Relaxed structures: Ba2HfZrO6

The amount of F in Ba2HfZrO6 was varied, by putting it in place of one O atom (next to 1 Hf and 1 Zr) in cells of 40, 20 and 10 atoms. In each cell the atoms and the lattice relaxed.

F substituting for O (next to 1 Hf and 1 Zr) in Ba2HfZrO6 (P4/mmm), 4.17% F, relaxed in r2SCAN:
{"group": "I4mm", "cell": {"a": 8.378, "c": 16.859}, "sites": [["Ba", "8c", 0.2468, 0.2468, 0.3753], ["Ba", "8c", 0.25, 0.25, 0.6248], ["F", "2a", 0, 0, 0.8739], ["Hf", "2a", 0, 0, 0.2511], ["Hf", "2a", 0, 0, 0.7429], ["Hf", "4b", 0, 0.5, 0.2505], ["O", "2a", 0, 0, 0.1265], ["O", "2a", 0, 0, 0.3739], ["O", "2a", 0, 0, 0.6257], ["O", "4b", 0, 0.5, 0.1261], ["O", "4b", 0, 0.5, 0.3739], ["O", "8d", 0, 0.2477, 0.7522], ["O", "8d", 0, 0.2479, 0.9977], ["O", "8d", 0, 0.2498, 0.2499], ["O", "8d", 0, 0.2498, 0.5001], ["Zr", "2a", 0, 0, 0.0074], ["Zr", "2a", 0, 0, 0.4988], ["Zr", "4b", 0, 0.5, 0.4996]]}

F substituting for O (next to 1 Hf and 1 Zr) in Ba2HfZrO6 (P4/mmm), 4.17% F, relaxed in PBEsol:
{"group": "I4mm", "cell": {"a": 8.333, "c": 16.761}, "sites": [["Ba", "8c", 0.2463, 0.2463, 0.3754], ["Ba", "8c", 0.25, 0.25, 0.6247], ["F", "2a", 0, 0, 0.8741], ["Hf", "2a", 0, 0, 0.251], ["Hf", "2a", 0, 0, 0.7432], ["Hf", "4b", 0, 0.5, 0.2505], ["O", "2a", 0, 0, 0.1262], ["O", "2a", 0, 0, 0.3742], ["O", "2a", 0, 0, 0.6255], ["O", "4b", 0, 0.5, 0.1258], ["O", "4b", 0, 0.5, 0.3742], ["O", "8d", 0, 0.2479, 0.7524], ["O", "8d", 0, 0.248, 0.9975], ["O", "8d", 0, 0.2498, 0.2498], ["O", "8d", 0, 0.2498, 0.5002], ["Zr", "2a", 0, 0, 0.0071], ["Zr", "2a", 0, 0, 0.4989], ["Zr", "4b", 0, 0.5, 0.4996]]}

F substituting for O (next to 1 Hf and 1 Zr) in Ba2HfZrO6 (P4/mmm), 8.33% F, spin-polarized, relaxed in r2SCAN:
20
Lattice="-4.1885 4.1885 0 -4.1885 -4.1885 0 0 -4.1885 8.4781" pbc="T T T"
O -4.188 -2.109 0.033
O -6.297 0 0.033
O -2.08 0 0.033
O -4.188 2.109 0.033
Zr -4.188 0 0.05
F -4.188 -4.188 2.141
Ba -6.283 -2.094 2.113
Ba -2.094 -2.094 2.113
O -4.188 0 2.143
O -2.112 -4.188 4.202
O -4.188 -2.112 4.202
O 0 -2.077 4.202
Hf -4.188 0 4.198
O -2.077 0 4.202
Hf -4.188 -4.188 4.378
O -4.188 0 6.302
O -4.188 -4.188 6.366
Ba -6.283 -2.094 6.37
Ba -2.094 -2.094 6.37
Zr -4.188 0 8.339

F substituting for O (next to 1 Hf and 1 Zr) in Ba2HfZrO6 (P4/mmm), 8.33% F, spin-polarized, relaxed in PBEsol:
20
Lattice="-4.1662 4.1662 0 -4.1662 -4.1662 0 0 -4.1662 8.4242" pbc="T T T"
O -4.166 -2.098 0.036
O -6.264 0 0.036
Zr -4.166 0 0.049
O -2.069 0 0.036
O -4.166 2.098 0.036
F -4.166 -4.166 2.123
Ba -6.249 -2.083 2.1
Ba -2.083 -2.083 2.1
O -4.166 0 2.124
O -4.166 -2.1 4.173
O -6.266 0 4.173
Hf -4.166 0 4.17
O -2.067 0 4.173
O -4.166 2.1 4.173
Hf -4.166 -4.166 4.348
O -4.166 -4.166 6.332
Ba -6.249 -2.083 6.329
Ba -2.083 -2.083 6.329
O -4.166 0 6.267
Zr -4.166 0 8.289

F substituting for O (next to 1 Hf and 1 Zr) in Ba2HfZrO6 (P4/mmm), 16.7% F, spin-polarized, relaxed in r2SCAN:
10
Lattice="4.1972 0 0 0 4.1972 0 0 0 8.5262" pbc="T T T"
O 2.099 0 0.061
O 0 2.099 0.061
Ba 2.099 2.099 2.109
F 0 0 2.167
O 2.099 0 4.171
O 0 2.099 4.171
Hf 0 0 4.362
O 0 0 6.351
Ba 2.099 2.099 6.466
Zr 0 0 8.45

F substituting for O (next to 1 Hf and 1 Zr) in Ba2HfZrO6 (P4/mmm), 16.7% F, spin-polarized, relaxed in PBEsol:
10
Lattice="4.1728 0 0 0 4.1728 0 0 0 8.4614" pbc="T T T"
O 2.086 0 0.06
O 0 2.086 0.06
F 0 0 2.14
Ba 2.086 2.086 2.104
O 2.086 0 4.14
O 0 2.086 4.14
Hf 0 0 4.323
O 0 0 6.318
Ba 2.086 2.086 6.404
Zr 0 0 8.388
